Trigonal SnSb4Te7 from first principles

The starting structure is a calculated one from the Alexandria database (agm002189181).

The geometry is from r2SCAN+rVV10 (VASP, 450 eV cutoff) under symmetry constraints. Single-point runs followed with the hybrid HSE06 (VASP). Values from rev-vdW-DF2 (VASP) and vdW-DF2 (VASP) follow a separate relaxation.

Computing times, on virtual CPUs of a shared Intel Xeon server
Method | k-points | One run
r2SCAN+rVV10 (VASP) | 9×9×2 | 3.6 min on 8 CPUs
rev-vdW-DF2 (VASP) | 9×9×2 | 2.1 min on 6 CPUs
vdW-DF2 (VASP) | 9×9×2 | 4.3 min on 2 CPUs
TPSSh (VASP) | 5×5×1 | 4 min on 12 CPUs
HSE06 (VASP) | 8×8×2 | 17 min on 16 CPUs
One run is the wall time to compute the 12-atom cell from scratch, at fixed geometry with those k-points, plus any analysis of its bands, orbitals and charges, which differs between methods. HSE06 (VASP) takes its exact exchange from every second k-point along each axis.

Spin-orbit coupling is left out of the properties listed below, though the crystal holds Sb and Te. vdW-DF2 is the second nonlocal van der Waals functional, made for molecules. vdW-DF2 typically makes a semiconductor's gap 1.0 eV too narrow.

The crystal is trigonal, P-3m1 (No. 164), with a = 4.322 Å, c = 24.294 Å. Its sites are Sn 1a (0, 0, 0); Sb 2d (1/3, 2/3, 0.1597), 2d (1/3, 2/3, 0.4192); Te 1b (0, 0, 1/2), 2c (0, 0, 0.2286), 2d (2/3, 1/3, 0.3496), 2d (2/3, 1/3, 0.0779). Sn has 6 Te at 3.13 Å; Sb has 6 Te at 3.00 to 3.19 Å.

Method | Band gap (eV) | Formation energy (eV/atom) | Volume per atom (Å³)
r2SCAN+rVV10 | 0.29 | −0.158 | 32.75
HSE06 | 0.43 | n/a | n/a
rev-vdW-DF2 | 0.02 | −0.158 | 32.62
vdW-DF2 | 0.23 | −0.143 | 37.81

The r2SCAN+rVV10 gap is so narrow that the bands may be crossed or inverted. G0W0@r2SCAN in the program VASP has no result, as it failed a test of convergence.

The measured lattice constant a is 4.2951 Å (quoted by Nabiyev et al., 2026), while r2SCAN+rVV10 gives 4.322 Å. The measured lattice constant c is 23.973 Å (quoted by Nabiyev et al., 2026), while r2SCAN+rVV10 gives 24.294 Å. The measured formation enthalpy is −0.1748 eV/atom at 298 K (Seidzade et al., 2022; it is an enthalpy at finite temperature), while r2SCAN+rVV10 gives −0.158 eV/atom.